Relaxed structures: Mg2SiGeO6

A uniaxial stress strained Mg2SiGeO6 along [001]. Positive strain is tensile. Indices refer to the conventional cell of the ordered crystal (Cm). The atoms and the rest of the lattice relaxed, so that the only stress is the imposed one.

Mg2SiGeO6 (P1), -1.5% uniaxial strain along [001], relaxed in r2SCAN (VASP):
10
Lattice="0.0003 2.884 -0.0002 5.7514 0.0006 -0.0275 -1.2895 1.4424 -6.4513" pbc="T T T"
O 0.263 2.882 -6.441
Mg 0.152 1.44 -5.331
O 4.123 1.443 -4.457
O 1.747 1.443 -4.092
Ge 3.01 2.885 -4.093
O 3.013 2.885 -2.249
O -0.028 2.885 -2.15
Mg 1.328 1.443 -1.848
Si 4.395 2.885 -1.289
O 4.308 1.443 -0.445

Mg2SiGeO6 (P1), -1.5% uniaxial strain along [001], relaxed in PBEsol (VASP) (doubtful: it relaxed to a cell whose proportions differ from the given one's by over 8%):
10
Lattice="0 2.8941 -0.0004 5.7803 0.0001 -0.0273 -1.2962 1.4479 -6.435" pbc="T T T"
O 0.273 2.893 -6.425
Mg 0.153 1.446 -5.313
O 4.139 1.448 -4.455
O 1.754 1.448 -4.074
Ge 3.024 2.895 -4.094
O -0.031 2.895 -2.156
O 3.025 2.895 -2.24
Mg 1.333 1.448 -1.849
Si 4.418 2.895 -1.283
O 4.333 1.448 -0.425

Mg2SiGeO6 (P1), -0.75% uniaxial strain along [001], relaxed in r2SCAN (VASP):
10
Lattice="0.0001 2.8858 -0.0001 5.7952 0.0002 -0.0165 -1.3122 1.4431 -6.3928" pbc="T T T"
O 0.254 2.885 -6.373
Mg 0.143 1.442 -5.265
O 4.139 1.444 -4.421
O 1.761 1.443 -4.053
Ge 3.027 2.887 -4.066
O 3.039 2.886 -2.221
O -0.037 2.886 -2.131
Mg 1.328 1.443 -1.833
Si 4.423 2.886 -1.267
O 4.338 1.443 -0.419

Mg2SiGeO6 (P1), -0.75% uniaxial strain along [001], relaxed in PBEsol (VASP) (doubtful: it relaxed to a cell whose proportions differ from the given one's by over 8%):
10
Lattice="0.0001 2.8961 -0.0002 5.8244 0.0002 -0.0148 -1.3206 1.4484 -6.3758" pbc="T T T"
O 0.263 2.896 -6.355
Mg 0.144 1.448 -5.245
O 4.154 1.449 -4.417
Ge 3.04 2.897 -4.065
O 1.767 1.449 -4.034
O 3.051 2.896 -2.211
O -0.04 2.896 -2.137
Mg 1.334 1.448 -1.833
Si 4.445 2.896 -1.26
O 4.362 1.448 -0.397

Mg2SiGeO6 (P1), +0.75% uniaxial strain along [001], relaxed in r2SCAN (VASP):
10
Lattice="0.0001 2.8907 -0.0001 5.8827 0.0002 0.0097 -1.3614 1.4454 -6.2667" pbc="T T T"
O 0.234 2.892 -6.224
Mg 0.124 1.447 -5.121
O 4.169 1.445 -4.34
O 1.787 1.445 -3.967
Ge 3.057 2.891 -4.01
O 3.093 2.891 -2.161
O -0.056 2.89 -2.09
Mg 1.329 1.445 -1.798
Si 4.475 2.89 -1.217
O 4.395 1.445 -0.357

Mg2SiGeO6 (P1), +0.75% uniaxial strain along [001], relaxed in PBEsol (VASP) (doubtful: it relaxed to a cell whose proportions differ from the given one's by over 8%):
10
Lattice="0 2.9015 0.0002 5.9123 0 0.0158 -1.3749 1.4504 -6.2426" pbc="T T T"
O 0.237 2.901 -6.196
Mg 0.122 1.45 -5.091
O 4.184 1.451 -4.328
Ge 3.07 2.902 -4.005
O 1.793 1.451 -3.946
O -0.063 2.901 -2.094
O 3.102 2.901 -2.146
Mg 1.332 1.45 -1.794
Si 4.494 2.901 -1.205
O 4.416 1.45 -0.329

Mg2SiGeO6 (P1), +1.5% uniaxial strain along [001], relaxed in r2SCAN (VASP):
{"group": "Cm", "cell": {"a": 12.728, "b": 2.893, "c": 5.926, "beta": 102.8}, "sites": [["Ge", "2a", 0.1781, 0.5, 0.3307], ["Mg", "2a", 0.0926, 0, 0.79], ["Mg", "2a", 0.356, 0, 0.7087], ["O", "2a", 0.0038, 0.5, 0.7306], ["O", "2a", 0.1519, 0, 0.1309], ["O", "2a", 0.1828, 0, 0.5477], ["O", "2a", 0.3271, 0.5, 0.3927], ["O", "2a", 0.333, 0.5, 0.9332], ["O", "2a", 0.472, 0, 0.2407], ["Si", "2a", 0.4023, 0.5, 0.1948]]}

Mg2SiGeO6 (P1), +1.5% uniaxial strain along [001], relaxed in PBEsol (VASP) (doubtful: it relaxed to a cell whose proportions differ from the given one's by over 8%):
10
Lattice="0 2.9046 0.0004 5.9563 0 0.0317 -1.402 1.4515 -6.1772" pbc="T T T"
O 0.224 2.904 -6.116
Mg 0.111 1.452 -5.013
O 4.199 1.452 -4.284
Ge 3.084 2.905 -3.976
O 1.806 1.452 -3.902
O -0.073 2.904 -2.073
O 3.128 2.904 -2.114
Mg 1.332 1.452 -1.773
Si 4.519 2.904 -1.179
O 4.443 1.451 -0.296

Mg2SiGeO6 (P1), +1.5% uniaxial strain along [001], other dimensions held, relaxed in r2SCAN (VASP):
10
Lattice="0 2.8877 0.0005 5.9266 0 -0.0049 -1.3557 1.4427 -6.3328" pbc="T T T"
O 0.246 2.89 -6.291
Mg 0.131 1.445 -5.179
O 4.199 1.443 -4.397
O 1.81 1.443 -4.008
Ge 3.085 2.887 -4.038
O 3.131 2.887 -2.196
O -0.046 2.886 -2.11
Mg 1.341 1.442 -1.806
Si 4.523 2.886 -1.257
O 4.435 1.442 -0.406

Mg2SiGeO6 (P1), +1.5% uniaxial strain along [001], other dimensions held, relaxed in PBEsol (VASP) (doubtful: it relaxed to a cell whose proportions differ from the given one's by over 8%):
10
Lattice="-0.0001 2.8983 0 5.9564 -0.0002 0 -1.3679 1.4493 -6.3122" pbc="T T T"
O 0.25 2.897 -6.266
Mg 0.129 1.448 -5.152
O 4.214 1.45 -4.389
O 1.816 1.449 -3.988
Ge 3.098 2.899 -4.036
O 3.141 2.898 -2.184
O -0.051 2.898 -2.115
Mg 1.345 1.449 -1.803
Si 4.542 2.898 -1.247
O 4.457 1.449 -0.38
